Relaxed structures: Hf2TiTe6

Sheets with different numbers of (0001) layers were taken from layered Hf2TiTe6, stacked as in the bulk. Each sheet stands free in vacuum, and its atoms and in-plane lattice relaxed.

A sheet of Hf2TiTe6 (R-3), 1 layer, relaxed in r2SCAN+D3(BJ):
9
Lattice="6.7877 0 0 -3.3939 5.8783 0 0 0 16.5138" pbc="T T F"
Te 4.582 0 6.526
Te 1.103 1.91 6.526
Te -2.291 3.968 6.526
Ti 0 0 8.257
Hf 3.394 1.959 8.257
Hf 0 3.919 8.257
Te 2.206 0 9.987
Te -1.103 1.91 9.987
Te 2.291 3.968 9.987

A sheet of Hf2TiTe6 (R-3), 1 layer, relaxed in rVV10:
9
Lattice="6.8388 0 0 -3.4194 5.9226 0 0 0 16.5138" pbc="T T F"
Te 4.618 0 6.493
Te 1.111 1.924 6.493
Te -2.309 3.999 6.493
Ti 0 0 8.257
Hf 3.419 1.974 8.257
Hf 0 3.948 8.257
Te 2.221 0 10.02
Te -1.111 1.924 10.02
Te 2.309 3.999 10.02

A sheet of Hf2TiTe6 (R-3), 2 layers, relaxed in r2SCAN+D3(BJ):
18
Lattice="6.7788 0 0 -3.3894 5.8706 0 0 0 23.2127" pbc="T T F"
Te 4.582 0.001 6.509
Te 1.099 1.902 6.509
Te 4.487 3.968 6.509
Hf 3.389 1.957 8.235
Hf 0 3.914 8.232
Ti 0 0 8.265
Te -1.103 1.914 9.969
Te 2.284 3.958 9.969
Te -1.18 5.869 9.969
Te 4.493 0.043 13.244
Te 1.18 1.958 13.244
Te 4.495 3.869 13.244
Ti 3.389 1.957 14.947
Hf 0 0 14.977
Hf 0 3.914 14.98
Te 2.29 0.055 16.704
Te 5.586 1.956 16.704
Te 2.292 3.86 16.704

A sheet of Hf2TiTe6 (R-3), 2 layers, relaxed in rVV10:
18
Lattice="6.8418 0 0 -3.4209 5.9251 0 0 0 23.2127" pbc="T T F"
Te 4.629 0.001 6.472
Te 1.107 1.916 6.472
Te 4.527 4.008 6.472
Hf 3.421 1.975 8.225
Hf 0 3.95 8.221
Ti 0 0 8.272
Te -1.114 1.933 9.996
Te 2.304 3.993 9.996
Te -1.189 5.923 9.996
Te 4.535 0.042 13.217
Te 1.189 1.977 13.217
Te 4.538 3.907 13.217
Ti 3.421 1.975 14.941
Hf 0 0 14.988
Hf 0 3.95 14.991
Te 2.314 0.059 16.74
Te 5.634 1.974 16.74
Te 2.315 3.892 16.74
